Relaxed structures: TiO2

Biaxial strain was applied to TiO2 in the (001) plane. Positive strain is tensile. The atoms and the rest of the lattice relaxed, so that the only stress is the imposed one.

TiO2 (I41/amd), relaxed in PBEsol+U (Quantum ESPRESSO):
{"group": "I4_1/amd", "origin": 2, "cell": {"a": 3.805, "c": 9.603}, "sites": [["O", "8e", 0, 0.25, 0.0822], ["Ti", "4a", 0, 0.25, 0.875]]}

TiO2 (I41/amd), -2% biaxial strain in the (001) plane, relaxed in PBEsol (VASP):
{"group": "I4_1/amd", "origin": 2, "cell": {"a": 3.698, "c": 9.881}, "sites": [["O", "8e", 0, 0.25, 0.0783], ["Ti", "4a", 0, 0.25, 0.875]]}

TiO2 (I41/amd), -2% biaxial strain in the (001) plane, relaxed in PBEsol+U (Quantum ESPRESSO):
{"group": "I4_1/amd", "origin": 2, "cell": {"a": 3.729, "c": 9.884}, "sites": [["O", "8e", 0, 0.25, 0.0786], ["Ti", "4a", 0, 0.25, 0.875]]}

TiO2 (I41/amd), -2% biaxial strain in the (001) plane, relaxed in r2SCAN (VASP):
{"group": "I4_1/amd", "origin": 2, "cell": {"a": 3.71, "c": 9.887}, "sites": [["O", "8e", 0, 0.25, 0.0786], ["Ti", "4a", 0, 0.25, 0.875]]}

TiO2 (I41/amd), -1% biaxial strain in the (001) plane, relaxed in PBEsol+U (Quantum ESPRESSO):
{"group": "I4_1/amd", "origin": 2, "cell": {"a": 3.767, "c": 9.738}, "sites": [["O", "8e", 0, 0.25, 0.0804], ["Ti", "4a", 0, 0.25, 0.875]]}

TiO2 (I41/amd), +1% biaxial strain in the (001) plane, relaxed in PBEsol+U (Quantum ESPRESSO):
{"group": "I4_1/amd", "origin": 2, "cell": {"a": 3.843, "c": 9.481}, "sites": [["O", "8e", 0, 0.25, 0.0838], ["Ti", "4a", 0, 0.25, 0.875]]}

TiO2 (I41/amd), +2% biaxial strain in the (001) plane, relaxed in PBEsol+U (Quantum ESPRESSO):
{"group": "I4_1/amd", "origin": 2, "cell": {"a": 3.881, "c": 9.373}, "sites": [["O", "8e", 0, 0.25, 0.0852], ["Ti", "4a", 0, 0.25, 0.875]]}

TiO2 (I41/amd), +2% biaxial strain in the (001) plane, other dimensions held, relaxed in PBEsol+U (Quantum ESPRESSO):
{"group": "I4_1/amd", "origin": 2, "cell": {"a": 3.881, "c": 9.602}, "sites": [["O", "8e", 0, 0.25, 0.082], ["Ti", "4a", 0, 0.25, 0.875]]}
